Relaxed structures: CaB2SnO6

In CaB2SnO6, a fraction x of the B atoms was replaced by Ga. Every composition used one cell of 10 atoms with 2 of these sites, and the atoms and the lattice relaxed.

CaB2SnO6 (R-3), relaxed in WC (GPAW):
{"group": "R-3", "cell": {"a": 4.868, "c": 16.067}, "sites": [["B", "6c", 0, 0, 0.2393], ["Ca", "3a", 0, 0, 0], ["O", "18f", 0.0268, 0.7308, 0.242], ["Sn", "3b", 0, 0, 0.5]]}

CaB2SnO6 (R-3), relaxed in HISS (our DFT code):
{"group": "R-3", "cell": {"a": 4.843, "c": 16.075}, "sites": [["B", "6c", 0, 0, 0.2392], ["Ca", "3a", 0, 0, 0], ["O", "18f", 0.0321, 0.7352, 0.2414], ["Sn", "3b", 0, 0, 0.5]]}

CaB2SnO6 (R-3), relaxed in HSE06 (VASP):
{"group": "R-3", "cell": {"a": 4.87, "c": 16.192}, "sites": [["B", "6c", 0, 0, 0.2391], ["Ca", "3a", 0, 0, 0], ["O", "18f", 0.0308, 0.7345, 0.2415], ["Sn", "3b", 0, 0, 0.5]]}

CaB2SnO6 (R-3), relaxed in LDA (CP2K):
{"group": "R-3", "cell": {"a": 4.832, "c": 15.842}, "sites": [["B", "6c", 0, 0, 0.2392], ["Ca", "3a", 0, 0, 0], ["O", "18f", 0.0266, 0.7297, 0.2419], ["Sn", "3b", 0, 0, 0.5]]}

CaGaBSnO6 (R3), relaxed in PBEsol (our DFT code):
{"group": "R3", "cell": {"a": 5.106, "c": 15.957}, "sites": [["B", "3a", 0, 0, 0.238], ["Ca", "3a", 0, 0, 0.9986], ["Ga", "3a", 0, 0, 0.7672], ["O", "9b", 0.0195, 0.3524, 0.0902], ["O", "9b", 0.0238, 0.7378, 0.2411], ["Sn", "3a", 0, 0, 0.5022]]}

CaGaBSnO6 (R3), relaxed in WC (GPAW) (doubtful: this method may have relaxed the cell to another structure than the given one):
{"group": "R3", "cell": {"a": 5.114, "c": 16.079}, "sites": [["B", "3a", 0, 0, 0.2316], ["Ca", "3a", 0, 0, 0.0049], ["Ga", "3a", 0, 0, 0.7933], ["O", "9b", 0.0005, 0.7241, 0.2342], ["O", "9b", 0.0066, 0.3166, 0.4233], ["Sn", "3a", 0, 0, 0.4979]]}

CaGaBSnO6 (R3), relaxed in HISS (our DFT code):
{"group": "R3", "cell": {"a": 5.082, "c": 15.924}, "sites": [["B", "3a", 0, 0, 0.7614], ["Ca", "3a", 0, 0, 0.0021], ["Ga", "3a", 0, 0, 0.2367], ["O", "9b", 0.0215, 0.3518, 0.2419], ["O", "9b", 0.0781, 0.701, 0.4253], ["Sn", "3a", 0, 0, 0.4981]]}

CaGaBSnO6 (R3), relaxed in HSE06 (VASP):
{"group": "R3", "cell": {"a": 5.112, "c": 16.066}, "sites": [["B", "3a", 0, 0, 0.2381], ["Ca", "3a", 0, 0, 0.9983], ["Ga", "3a", 0, 0, 0.7653], ["O", "9b", 0.0026, 0.3149, 0.4245], ["O", "9b", 0.0311, 0.7432, 0.241], ["Sn", "3a", 0, 0, 0.5018]]}

CaGaBSnO6 (R3), relaxed in LDA (CP2K):
{"group": "R3", "cell": {"a": 5.071, "c": 15.712}, "sites": [["B", "3a", 0, 0, 0.2386], ["Ca", "3a", 0, 0, 0.9972], ["Ga", "3a", 0, 0, 0.7647], ["O", "9b", 0.0207, 0.3511, 0.0906], ["O", "9b", 0.0273, 0.7385, 0.2419], ["Sn", "3a", 0, 0, 0.5019]]}

CaGa2SnO6 (R-3), relaxed in PBEsol (our DFT code):
{"group": "R-3", "cell": {"a": 5.206, "c": 16.523}, "sites": [["Ca", "3a", 0, 0, 0], ["Ga", "6c", 0, 0, 0.1823], ["O", "18f", 0.0027, 0.6846, 0.8973], ["Sn", "3b", 0, 0, 0.5]]}

CaGa2SnO6 (R-3), relaxed in HISS (our DFT code):
{"group": "R-3", "cell": {"a": 5.167, "c": 16.529}, "sites": [["Ca", "3a", 0, 0, 0], ["Ga", "6c", 0, 0, 0.1825], ["O", "18f", 0.002, 0.6829, 0.8957], ["Sn", "3b", 0, 0, 0.5]]}

CaGa2SnO6 (R-3), relaxed in HSE06 (VASP):
{"group": "R-3", "cell": {"a": 5.205, "c": 16.612}, "sites": [["Ca", "3a", 0, 0, 0], ["Ga", "6c", 0, 0, 0.1826], ["O", "18f", 0.0021, 0.319, 0.8963], ["Sn", "3b", 0, 0, 0.5]]}

CaGa2SnO6 (R-3), relaxed in LDA (CP2K):
{"group": "R-3", "cell": {"a": 5.175, "c": 16.363}, "sites": [["Ca", "3a", 0, 0, 0], ["Ga", "6c", 0, 0, 0.1831], ["O", "18f", 0.0004, 0.6835, 0.8971], ["Sn", "3b", 0, 0, 0.5]]}
